Relaxed structures: TiGeO4

In TiGeO4, every Ti atom was replaced by Zr or Pb. Each began in the structure of TiGeO4, and the atoms and the lattice relaxed within its symmetry.

PbGeO4 (Cmmm), held on the lattice of TiGeO4, relaxed in PBE (VASP):
{"group": "Cmmm", "cell": {"a": 6.478, "b": 6.505, "c": 2.92}, "sites": [["Ge", "2c", 0, 0.5, 0.5], ["O", "4h", 0.2219, 0, 0.5], ["O", "4i", 0, 0.3198, 0], ["Pb", "2a", 0, 0, 0]]}
